Relaxed structures: PdCuZnAl

In PdCuZnAl, one Zn atom in 8 was replaced by Li, Ga or In. All runs used one cell of 32 atoms, in which the atoms and the lattice relaxed.

PdCuZnAl (P4mm), relaxed in r2SCAN:
{"group": "P4mm", "cell": {"a": 3.007, "c": 5.923}, "sites": [["Al", "1b", 0.5, 0.5, 0.7554], ["Cu", "1a", 0, 0, 0.5125], ["Pd", "1a", 0, 0, 0.0022], ["Zn", "1b", 0.5, 0.5, 0.2768]]}

PdCuZnAl (P4mm), relaxed in PBEsol:
{"group": "P4mm", "cell": {"a": 3.005, "c": 5.872}, "sites": [["Al", "1b", 0.5, 0.5, 0.7561], ["Cu", "1a", 0, 0, 0.5116], ["Pd", "1a", 0, 0, 0.0028], ["Zn", "1b", 0.5, 0.5, 0.2765]]}

PdCuZnAl (P4mm), relaxed in r2SCAN+SOC:
{"group": "P4mm", "cell": {"a": 3.005, "c": 5.93}, "sites": [["Al", "1b", 0.5, 0.5, 0.7557], ["Cu", "1a", 0, 0, 0.5125], ["Pd", "1a", 0, 0, 0.0022], ["Zn", "1b", 0.5, 0.5, 0.2766]]}

PdCuZnAl (P4mm), relaxed in HSE06:
{"group": "P4mm", "cell": {"a": 3.031, "c": 5.965}, "sites": [["Al", "1b", 0.5, 0.5, 0.7598], ["Cu", "1a", 0, 0, 0.5152], ["Pd", "1a", 0, 0, 0.9986], ["Zn", "1b", 0.5, 0.5, 0.2734]]}

Li substituting for Zn in PdCuZnAl (P4mm), 1 in 8, relaxed in r2SCAN:
{"group": "I4mm", "cell": {"a": 8.476, "c": 11.897}, "sites": [["Al", "2a", 0, 0, 0.3781], ["Al", "2a", 0, 0, 0.88], ["Al", "4b", 0, 0.5, 0.3774], ["Al", "8c", 0.2495, 0.2495, 0.3781], ["Cu", "8d", 0, 0.2483, 0.2568], ["Cu", "8d", 0, 0.2486, 0.7561], ["Li", "2a", 0, 0, 0.1319], ["Pd", "8d", 0, 0.2507, 0.5021], ["Pd", "8d", 0, 0.2519, 0.0004], ["Zn", "2a", 0, 0, 0.6378], ["Zn", "4b", 0, 0.5, 0.1392], ["Zn", "8c", 0.2478, 0.2478, 0.1383]]}

Li substituting for Zn in PdCuZnAl (P4mm), 1 in 8, relaxed in PBEsol:
{"group": "I4mm", "cell": {"a": 8.469, "c": 11.797}, "sites": [["Al", "2a", 0, 0, 0.3784], ["Al", "2a", 0, 0, 0.8807], ["Al", "4b", 0, 0.5, 0.3774], ["Al", "8c", 0.2495, 0.2495, 0.3783], ["Cu", "8d", 0, 0.2478, 0.2563], ["Cu", "8d", 0, 0.2483, 0.7556], ["Li", "2a", 0, 0, 0.1318], ["Pd", "8d", 0, 0.2507, 0.5025], ["Pd", "8d", 0, 0.2522, 0.0007], ["Zn", "2a", 0, 0, 0.6375], ["Zn", "4b", 0, 0.5, 0.1393], ["Zn", "8c", 0.2476, 0.2476, 0.1381]]}

Li substituting for Zn in PdCuZnAl (P4mm), 1 in 8, relaxed in r2SCAN+SOC:
{"group": "I4mm", "cell": {"a": 8.478, "c": 11.888}, "sites": [["Al", "2a", 0, 0, 0.3782], ["Al", "2a", 0, 0, 0.88], ["Al", "4b", 0, 0.5, 0.3775], ["Al", "8c", 0.2494, 0.2494, 0.3782], ["Cu", "8d", 0, 0.2483, 0.2568], ["Cu", "8d", 0, 0.2487, 0.756], ["Li", "2a", 0, 0, 0.132], ["Pd", "8d", 0, 0.2506, 0.5022], ["Pd", "8d", 0, 0.2519, 0.0004], ["Zn", "2a", 0, 0, 0.6379], ["Zn", "4b", 0, 0.5, 0.1391], ["Zn", "8c", 0.2477, 0.2477, 0.1382]]}

Li substituting for Zn in PdCuZnAl (P4mm), 1 in 8, relaxed in HSE06:
{"group": "I4mm", "cell": {"a": 8.535, "c": 12.005}, "sites": [["Al", "2a", 0, 0, 0.381], ["Al", "2a", 0, 0, 0.8818], ["Al", "4b", 0, 0.5, 0.3794], ["Al", "8c", 0.2493, 0.2493, 0.3802], ["Cu", "8d", 0, 0.2475, 0.2579], ["Cu", "8d", 0, 0.2487, 0.7575], ["Li", "2a", 0, 0, 0.1309], ["Pd", "8d", 0, 0.2512, 0.5003], ["Pd", "8d", 0, 0.2514, 0.9986], ["Zn", "2a", 0, 0, 0.6361], ["Zn", "4b", 0, 0.5, 0.1376], ["Zn", "8c", 0.2483, 0.2483, 0.1365]]}

Ga substituting for Zn in PdCuZnAl (P4mm), 1 in 8, relaxed in r2SCAN:
{"group": "I4mm", "cell": {"a": 8.538, "c": 11.787}, "sites": [["Al", "2a", 0, 0, 0.3788], ["Al", "2a", 0, 0, 0.8759], ["Al", "4b", 0, 0.5, 0.3786], ["Al", "8c", 0.2498, 0.2498, 0.8781], ["Cu", "8d", 0, 0.2505, 0.2558], ["Cu", "8d", 0, 0.251, 0.7565], ["Ga", "2a", 0, 0, 0.1375], ["Pd", "8d", 0, 0.2484, 0.002], ["Pd", "8d", 0, 0.2499, 0.5005], ["Zn", "2a", 0, 0, 0.6385], ["Zn", "4b", 0, 0.5, 0.1377], ["Zn", "8c", 0.2479, 0.2479, 0.6383]]}

Ga substituting for Zn in PdCuZnAl (P4mm), 1 in 8, relaxed in PBEsol:
{"group": "I4mm", "cell": {"a": 8.53, "c": 11.695}, "sites": [["Al", "2a", 0, 0, 0.3795], ["Al", "2a", 0, 0, 0.8759], ["Al", "4b", 0, 0.5, 0.3788], ["Al", "8c", 0.2498, 0.2498, 0.8784], ["Cu", "8d", 0, 0.2503, 0.2554], ["Cu", "8d", 0, 0.2511, 0.756], ["Ga", "2a", 0, 0, 0.1371], ["Pd", "8d", 0, 0.2483, 0.0022], ["Pd", "8d", 0, 0.2501, 0.5008], ["Zn", "2a", 0, 0, 0.6382], ["Zn", "4b", 0, 0.5, 0.1377], ["Zn", "8c", 0.248, 0.248, 0.6382]]}

Ga substituting for Zn in PdCuZnAl (P4mm), 1 in 8, relaxed in r2SCAN+SOC:
{"group": "I4mm", "cell": {"a": 8.527, "c": 11.812}, "sites": [["Al", "2a", 0, 0, 0.3788], ["Al", "2a", 0, 0, 0.8758], ["Al", "4b", 0, 0.5, 0.3783], ["Al", "8c", 0.2498, 0.2498, 0.878], ["Cu", "8d", 0, 0.2503, 0.2559], ["Cu", "8d", 0, 0.251, 0.7565], ["Ga", "2a", 0, 0, 0.1375], ["Pd", "8d", 0, 0.2485, 0.0019], ["Pd", "8d", 0, 0.25, 0.5005], ["Zn", "2a", 0, 0, 0.6384], ["Zn", "4b", 0, 0.5, 0.1379], ["Zn", "8c", 0.248, 0.248, 0.6384]]}

Ga substituting for Zn in PdCuZnAl (P4mm), 1 in 8, relaxed in HSE06:
{"group": "I4mm", "cell": {"a": 8.602, "c": 11.864}, "sites": [["Al", "2a", 0, 0, 0.3805], ["Al", "2a", 0, 0, 0.8778], ["Al", "4b", 0, 0.5, 0.3806], ["Al", "8c", 0.2497, 0.2497, 0.8801], ["Cu", "8d", 0, 0.2501, 0.2569], ["Cu", "8d", 0, 0.2511, 0.7579], ["Ga", "2a", 0, 0, 0.1361], ["Pd", "8d", 0, 0.2478, 0.0005], ["Pd", "8d", 0, 0.2498, 0.4986], ["Zn", "2a", 0, 0, 0.6369], ["Zn", "4b", 0, 0.5, 0.1362], ["Zn", "8c", 0.248, 0.248, 0.6368]]}

In substituting for Zn in PdCuZnAl (P4mm), 1 in 8, relaxed in r2SCAN:
{"group": "I4mm", "cell": {"a": 8.55, "c": 11.945}, "sites": [["Al", "2a", 0, 0, 0.3814], ["Al", "2a", 0, 0, 0.8735], ["Al", "4b", 0, 0.5, 0.3801], ["Al", "8c", 0.2498, 0.2498, 0.3778], ["Cu", "8d", 0, 0.2542, 0.7558], ["Cu", "8d", 0, 0.2606, 0.2602], ["In", "2a", 0, 0, 0.1392], ["Pd", "8d", 0, 0.2485, 0.5016], ["Pd", "8d", 0, 0.2529, 0.9969], ["Zn", "2a", 0, 0, 0.6402], ["Zn", "4b", 0, 0.5, 0.1354], ["Zn", "8c", 0.2487, 0.2487, 0.6383]]}

In substituting for Zn in PdCuZnAl (P4mm), 1 in 8, relaxed in PBEsol:
{"group": "I4mm", "cell": {"a": 8.543, "c": 11.847}, "sites": [["Al", "2a", 0, 0, 0.3818], ["Al", "2a", 0, 0, 0.8735], ["Al", "4b", 0, 0.5, 0.3808], ["Al", "8c", 0.2497, 0.2497, 0.3781], ["Cu", "8d", 0, 0.2547, 0.7554], ["Cu", "8d", 0, 0.2614, 0.2597], ["In", "2a", 0, 0, 0.1397], ["Pd", "8d", 0, 0.2483, 0.502], ["Pd", "8d", 0, 0.2525, 0.9972], ["Zn", "2a", 0, 0, 0.6403], ["Zn", "4b", 0, 0.5, 0.1348], ["Zn", "8c", 0.2489, 0.2489, 0.638]]}

In substituting for Zn in PdCuZnAl (P4mm), 1 in 8, relaxed in r2SCAN+SOC:
{"group": "I4mm", "cell": {"a": 8.536, "c": 11.978}, "sites": [["Al", "2a", 0, 0, 0.3811], ["Al", "2a", 0, 0, 0.8735], ["Al", "4b", 0, 0.5, 0.3799], ["Al", "8c", 0.2499, 0.2499, 0.3777], ["Cu", "8d", 0, 0.2541, 0.756], ["Cu", "8d", 0, 0.2605, 0.2602], ["In", "2a", 0, 0, 0.1393], ["Pd", "8d", 0, 0.2484, 0.5015], ["Pd", "8d", 0, 0.2529, 0.997], ["Zn", "2a", 0, 0, 0.6402], ["Zn", "4b", 0, 0.5, 0.1356], ["Zn", "8c", 0.2486, 0.2486, 0.6383]]}

In substituting for Zn in PdCuZnAl (P4mm), 1 in 8, relaxed in HSE06:
{"group": "I4mm", "cell": {"a": 8.621, "c": 12.006}, "sites": [["Al", "2a", 0, 0, 0.3831], ["Al", "2a", 0, 0, 0.8758], ["Al", "4b", 0, 0.5, 0.3819], ["Al", "8c", 0.2499, 0.2499, 0.38], ["Cu", "8d", 0, 0.2538, 0.7572], ["Cu", "8d", 0, 0.2599, 0.2612], ["In", "2a", 0, 0, 0.1385], ["Pd", "8d", 0, 0.2485, 0.4996], ["Pd", "8d", 0, 0.2523, 0.9956], ["Zn", "2a", 0, 0, 0.6382], ["Zn", "4b", 0, 0.5, 0.134], ["Zn", "8c", 0.2486, 0.2486, 0.6365]]}
